Relaxed structures: TiAu2

The outermost plane of Au on both faces of a (001) film of TiAu2 was replaced by Pd, Ag or Hg. The film has 9 atoms in its cell. They relaxed, at the in-plane lattice that an earlier step gave it.

A (001) film of TiAu2, about 13 Å thick, spin-polarized, relaxed in PBEsol (VASP):
9
Lattice="3.4131 0 0 0 3.4131 0 0 0 24.2492" pbc="T T F"
Au 0 0 6.51
Ti 1.707 1.707 7.849
Au 0 0 9.295
Au 1.707 1.707 10.731
Ti 0 0 12.125
Au 1.707 1.707 13.518
Au 0 0 14.954
Ti 1.707 1.707 16.4
Au 0 0 17.739

A (001) film of TiAu2, about 13 Å thick, with Pd for the outermost Au, spin-polarized, relaxed in PBEsol (VASP):
9
Lattice="3.4131 0 0 0 3.4131 0 0 0 24.2381" pbc="T T F"
Pd 0 0 6.637
Ti 1.707 1.707 7.838
Au 0 0 9.295
Au 1.707 1.707 10.723
Ti 0 0 12.119
Au 1.707 1.707 13.516
Au 0 0 14.943
Ti 1.707 1.707 16.4
Pd 0 0 17.601

A (001) film of TiAu2, about 13 Å thick, with Ag for the outermost Au, spin-polarized, relaxed in PBEsol (VASP):
9
Lattice="3.4131 0 0 0 3.4131 0 0 0 24.2381" pbc="T T F"
Ag 0 0 6.361
Ti 1.707 1.707 7.898
Au 0 0 9.24
Au 1.707 1.707 10.725
Ti 0 0 12.119
Au 1.707 1.707 13.513
Au 0 0 14.998
Ti 1.707 1.707 16.34
Ag 0 0 17.877

A (001) film of TiAu2, about 13 Å thick, with Hg for the outermost Au, spin-polarized, relaxed in PBEsol (VASP):
9
Lattice="3.4131 0 0 0 3.4131 0 0 0 24.2381" pbc="T T F"
Hg 0 0 6.255
Ti 1.707 1.707 7.879
Au 0 0 9.258
Au 1.707 1.707 10.729
Ti 0 0 12.119
Au 1.707 1.707 13.509
Au 0 0 14.981
Ti 1.707 1.707 16.359
Hg 0 0 17.983
